Relaxed structures: PtNiTe2

Films of PtNiTe2 with (11-20) faces were cut to different thicknesses. Each has the bulk's composition, and bare surfaces. The in-plane lattice was held at the bulk's, and all atoms relaxed.

The (11-20) surface of PtNiTe2 (R3m), 3.9 Å film, relaxed in PBEsol (Quantum ESPRESSO):
8
Lattice="6.7436 0.0071 0 -2.2525 6.3529 0 0 0 14.943" pbc="T T F"
Te -0.05 4.519 5.73
Te 3.707 1.377 6.723
Pt 4.757 3.704 7.229
Ni -0.558 6.296 7.32
Ni 0.568 3.12 7.623
Pt 5.883 0.528 7.714
Te 2.581 4.553 8.22
Te 1.076 1.343 9.212

The (11-20) surface of PtNiTe2 (R3m), 5.8 Å film, relaxed in PBEsol (Quantum ESPRESSO):
12
Lattice="6.7436 0.0071 0 -2.2525 6.3529 0 0 0 16.8859" pbc="T T F"
Te 4.206 2.669 6.312
Te 0.561 3.492 6.367
Pt 6.287 1.16 6.909
Ni -1.561 4.785 7.133
Te 1.644 0.506 8.443
Pt 2.611 2.975 8.443
Ni 0.694 4.819 8.443
Te 3.012 5.649 8.443
Ni -1.561 4.785 9.753
Pt 6.287 1.16 9.977
Te 0.561 3.492 10.519
Te 4.206 2.669 10.574

The (11-20) surface of PtNiTe2 (R3m), 7.8 Å film, relaxed in PBEsol (Quantum ESPRESSO):
16
Lattice="6.7436 0.0071 0 -2.2525 6.3529 0 0 0 18.8289" pbc="T T F"
Te 4.095 2.806 6.286
Te 0.358 3.732 6.578
Pt 6.148 1.227 6.689
Ni -1.672 5.169 6.723
Te 2.754 5.587 7.981
Te 1.701 0.658 8.086
Ni -0.003 2.478 8.766
Pt 4.584 3.783 8.76
Pt 5.71 0.606 10.069
Ni -1.129 5.655 10.063
Te 0.574 3.835 10.743
Te 3.88 2.411 10.848
Ni -0.546 1.992 12.106
Pt 5.022 4.403 12.139
Te 1.484 0.556 12.251
Te 2.969 5.982 12.543
